Crystal record: HgFe2As4O14 (P-1)

The starting structure is that of HgV2P4O14 (P-1), with V replaced by Fe, and P replaced by As.

Method
VASP relaxed the atoms and the lattice in PBE+U, with PBE PAW potentials (O, Fe_pv, As, Hg), a 520 eV cutoff, Gaussian smearing of 0.05 eV, U = 5.3 eV on Fe d and 5×3×3 k-points along the computed cell's own vectors. r2SCAN was run once at that geometry, with no U, from the same starting spins. The spins are collinear and spin–orbit coupling is left out, so no moment has an orbital part. An atom's moment is the part within a sphere round it, so the atoms' moments needn't add up to the cell's. In a test, such moments on V to Ni lay typically 0.2 to 0.4 μB from measured ordered moments. In a test, a search of spin orders like the one below ended with antiparallel spins for three in four known antiferromagnets, and with parallel ones for seven in eight ferromagnets.

Computing times, on virtual CPUs of a shared server
Method | k-points | Work | Runs | Total CPU time
PBE+U (VASP) | 5×3×3 | 1 cell of 21 atoms, relaxed | 5 | 82 min
r2SCAN (VASP) | 5×3×3 | 1 cell of 21 atoms, fixed geometry | 1 | 43 min
A total includes any relaxation, mostly from another method's geometry, and further runs for band edges, spin states, other properties or references, whose cells and meshes can differ.

The PBE+U formation energy is against the pure elements, each relaxed by the same method but with no U on Fe. It includes the fitted corrections of Wang et al. (2021) that the Materials Project uses: −0.687 eV for each O and −2.256 eV for each Fe. In a test on known compounds, such values lay typically 0.05 eV per atom from measured enthalpies, and over 0.18 in one case of ten. It doesn't show whether the crystal is stable against other compounds.

Structure
The crystal is triclinic (P-1). Its 21-atom cell in JSON:
{"lattice_angstrom": [[5.1286, 0.0014, -0.0342], [-1.8806, 6.9951, 0.0417], [-0.6591, -0.5768, 8.3385]], "species": ["O", "O", "O", "O", "O", "O", "O", "O", "O", "O", "O", "O", "O", "O", "Fe", "Fe", "As", "As", "As", "As", "Hg"], "fractional": [[0.7811, 0.4774, 0.129], [0.2189, 0.5226, 0.871], [0.5576, 0.2707, 0.3868], [0.4424, 0.7293, 0.6132], [0.2734, 0.535, 0.3123], [0.7266, 0.465, 0.6877], [0.86, 0.706, 0.4158], [0.1614, 0.8968, 0.8081], [0.8386, 0.1032, 0.1919], [0.8457, 0.1568, 0.8419], [0.1543, 0.8432, 0.1581], [0.6511, 0.8051, 0.9514], [0.3489, 0.1949, 0.0486], [0.14, 0.294, 0.5842], [0.5, 0.5, 0.5], [0.0, 0.0, 0.0], [0.0318, 0.6447, 0.2545], [0.9682, 0.3553, 0.7455], [0.6154, 0.2414, 0.1892], [0.3846, 0.7586, 0.8108], [0.0, 0.0, 0.5]]}

Spin moments in μB, in the same order of atoms:
PBE+U: 0.00 0.00 0.07 0.07 0.07 0.07 0.03 −0.06 −0.06 −0.05 −0.05 −0.07 −0.07 0.03 4.33 −4.35 0.00 0.00 −0.01 −0.01 0.01
r2SCAN: 0.00 0.00 0.10 0.10 0.10 0.10 0.04 −0.07 −0.07 −0.06 −0.06 −0.09 −0.09 0.04 4.15 −4.18 0.00 0.00 −0.01 −0.01 0.01

Results
Net spin moment of the 21-atom cell: PBE+U gives 0.00 μB, r2SCAN gives 0.00 μB
Formation energy: PBE+U gives −1.579 eV/atom
Volume: PBE+U gives 14.24 Å³ per atom

In PBE+U the state given has antiparallel spins that cancel, and a gap at the computed k-points. Its spins started with sizes of 5 μB on Fe. The crystal was first relaxed from a start with parallel spins, and one other pattern of signs was then tried at that geometry. That lay 16 meV per atom of Fe below the first state, so it was relaxed in its turn and is the one given. The first had parallel spins, with a net moment of 10.00 μB for this cell. An order that wasn't tried may lie lower. The relaxation kept the symmetry of the atoms and their starting spins. Any distortions of under 0.02 Å were then averaged out.